Relaxed structures: LiI

In LiI, one I atom in 27 was replaced by S or Se. All runs used one cell of 54 atoms, in which the atoms and the lattice relaxed.

LiI (Fm-3m), relaxed in HSE12s (VASP):
{"group": "Fm-3m", "cell": {"a": 5.982}, "sites": [["I", "4b", 0, 0, 0.5], ["Li", "4a", 0, 0, 0]]}

S substituting for I in LiI (Fm-3m), 1 in 27, relaxed in r2SCAN (VASP):
{"group": "Fm-3m", "cell": {"a": 17.91}, "sites": [["I", "24e", 0, 0, 0.1661], ["I", "32f", 0.1668, 0.1668, 0.1668], ["I", "48i", 0, 0.1663, 0.3337], ["Li", "4a", 0, 0, 0], ["Li", "24e", 0, 0, 0.3652], ["Li", "32f", 0.1661, 0.1661, 0.3339], ["Li", "48h", 0, 0.1648, 0.1648], ["S", "4b", 0, 0, 0.5]]}

S substituting for I in LiI (Fm-3m), 1 in 27, relaxed in PBEsol (GPAW):
{"group": "Fm-3m", "cell": {"a": 17.67}, "sites": [["I", "24e", 0, 0, 0.1671], ["I", "32f", 0.1669, 0.1669, 0.1669], ["I", "48i", 0, 0.1666, 0.3334], ["Li", "4a", 0, 0, 0], ["Li", "24e", 0, 0, 0.3631], ["Li", "32f", 0.1661, 0.1661, 0.3339], ["Li", "48h", 0, 0.1654, 0.1654], ["S", "4b", 0, 0, 0.5]]}

Se substituting for I in LiI (Fm-3m), 1 in 27, spin-polarized, relaxed in r2SCAN (VASP):
{"group": "Fm-3m", "cell": {"a": 17.925}, "sites": [["I", "24e", 0, 0, 0.1668], ["I", "32f", 0.1668, 0.1668, 0.1668], ["I", "48i", 0, 0.1662, 0.3338], ["Li", "4a", 0, 0, 0], ["Li", "24e", 0, 0, 0.3487], ["Li", "32f", 0.167, 0.167, 0.333], ["Li", "48h", 0, 0.1644, 0.1644], ["Se", "4b", 0, 0, 0.5]]}

Se substituting for I in LiI (Fm-3m), 1 in 27, spin-polarized, relaxed in PBEsol (GPAW):
{"group": "Fm-3m", "cell": {"a": 17.687}, "sites": [["I", "24e", 0, 0, 0.1676], ["I", "32f", 0.1668, 0.1668, 0.1668], ["I", "48i", 0, 0.1665, 0.3335], ["Li", "4a", 0, 0, 0], ["Li", "24e", 0, 0, 0.3483], ["Li", "32f", 0.1666, 0.1666, 0.3334], ["Li", "48h", 0, 0.1651, 0.1651], ["Se", "4b", 0, 0, 0.5]]}
